Crystal record: Li2Fe3NbO8 (Cc)

The starting structure is Materials Project mp-775011.

Method
VASP relaxed the atoms and the lattice in PBE+U, with PBE PAW potentials (Li_sv, O, Fe_pv, Nb_pv), a 520 eV cutoff, Gaussian smearing of 0.05 eV, U = 5.3 eV on Fe d and 5×5×3 k-points along the computed cell's own vectors. r2SCAN was run once at that geometry, with no U, from the same starting spins. The spins are collinear and spin–orbit coupling is left out, so no moment has an orbital part. An atom's moment is the part within a sphere round it, so the atoms' moments needn't add up to the cell's. In a test, such moments on V to Ni lay typically 0.2 to 0.4 μB from measured ordered moments. In a test, a search of spin orders like the one below ended with antiparallel spins for three in four known antiferromagnets, and with parallel ones for seven in eight ferromagnets.

Computing times, on virtual CPUs of a shared server
Method | k-points | Work | Runs | Total CPU time
PBE+U (VASP) | 5×5×3 | 1 cell of 28 atoms, relaxed | 6 | 4.6 h
r2SCAN (VASP) | 5×5×3 | 1 cell of 28 atoms, fixed geometry | 1 | 3.2 h
A total includes any relaxation, mostly from another method's geometry, and further runs for band edges, spin states, other properties or references, whose cells and meshes can differ.

The relaxed crystal lies within 0.1 Å of the higher symmetry P63mc. In a test of crystals so near a higher symmetry, about one in twenty had stopped over 1 meV per atom short of its minimum. The PBE+U formation energy is against the pure elements, each relaxed by the same method but with no U on Fe. It includes the fitted corrections of Wang et al. (2021) that the Materials Project uses: −0.687 eV for each O and −2.256 eV for each Fe. In a test on known compounds, such values lay typically 0.05 eV per atom from measured enthalpies, and over 0.18 in one case of ten. It doesn't show whether the crystal is stable against other compounds.

Results
Net spin moment of the 28-atom cell: PBE+U gives 0.00 μB, r2SCAN gives 0.00 μB
Formation energy: PBE+U gives −2.204 eV/atom
Volume: PBE+U gives 10.84 Å³ per atom

In PBE+U the state given has antiparallel spins that cancel, and a gap at the computed k-points. Its spins started with sizes of 5 μB on Fe. The crystal was first relaxed from a start with parallel spins, and two other patterns of signs were then tried at that geometry. The lower lay 26 meV per atom of Fe below the first state, so it was relaxed in its turn and is the one given. The first had parallel spins, with a net moment of 30.00 μB for this cell. An order that wasn't tried may lie lower. The relaxation kept the symmetry of the atoms and their starting spins. Any distortions of under 0.02 Å were then averaged out. The crystal started in the space group P63mc and ended in Cc. That change may belong to this one state at 0 K, and need not be seen in a sample.

Structure
The crystal is monoclinic (Cc). Its 28-atom cell in JSON:
{"lattice_angstrom": [[6.0026, 0.0, 0.001], [-3.0013, 5.1897, -0.0005], [0.0016, 0.0, 9.7397]], "species": ["Li", "Li", "Li", "Li", "O", "O", "O", "O", "O", "O", "O", "O", "O", "O", "O", "O", "O", "O", "O", "O", "Fe", "Fe", "Fe", "Fe", "Fe", "Fe", "Nb", "Nb"], "fractional": [[0.6679, 0.3339, 0.4042], [0.9993, 0.0002, 0.4896], [0.9991, 0.9998, 0.9896], [0.334, 0.6661, 0.9042], [0.8321, 0.6654, 0.0906], [0.5185, 0.4811, 0.8429], [0.667, 0.3327, 0.6082], [0.9991, 0.001, 0.8027], [0.998, 0.999, 0.3027], [0.334, 0.1674, 0.0914], [0.963, 0.4817, 0.8439], [0.518, 0.0363, 0.8436], [0.1666, 0.8326, 0.5914], [0.8324, 0.1673, 0.0907], [0.4817, 0.9637, 0.3436], [0.0374, 0.5189, 0.3429], [0.3343, 0.6673, 0.1082], [0.6651, 0.8327, 0.5907], [0.4813, 0.5183, 0.3439], [0.1667, 0.3346, 0.5906], [0.8294, 0.657, 0.717], [0.3429, 0.1697, 0.7171], [0.8285, 0.1716, 0.7177], [0.1732, 0.8303, 0.2171], [0.657, 0.8284, 0.2177], [0.1724, 0.343, 0.217], [0.6672, 0.3335, 0.9946], [0.3337, 0.6665, 0.4946]]}

Spin moments in μB, in the same order of atoms:
PBE+U: 0.00 0.00 0.00 0.00 0.00 0.21 0.10 0.08 −0.08 −0.10 0.00 0.00 0.10 0.00 0.00 −0.21 −0.10 0.00 0.00 0.00 4.28 4.28 −4.26 −4.28 4.26 −4.28 −0.02 0.02
r2SCAN: 0.00 0.00 0.00 0.00 0.00 0.26 0.13 0.10 −0.10 −0.12 0.01 0.00 0.12 0.00 0.00 −0.26 −0.13 0.00 −0.01 0.00 4.10 4.09 −4.06 −4.09 4.06 −4.10 −0.03 0.03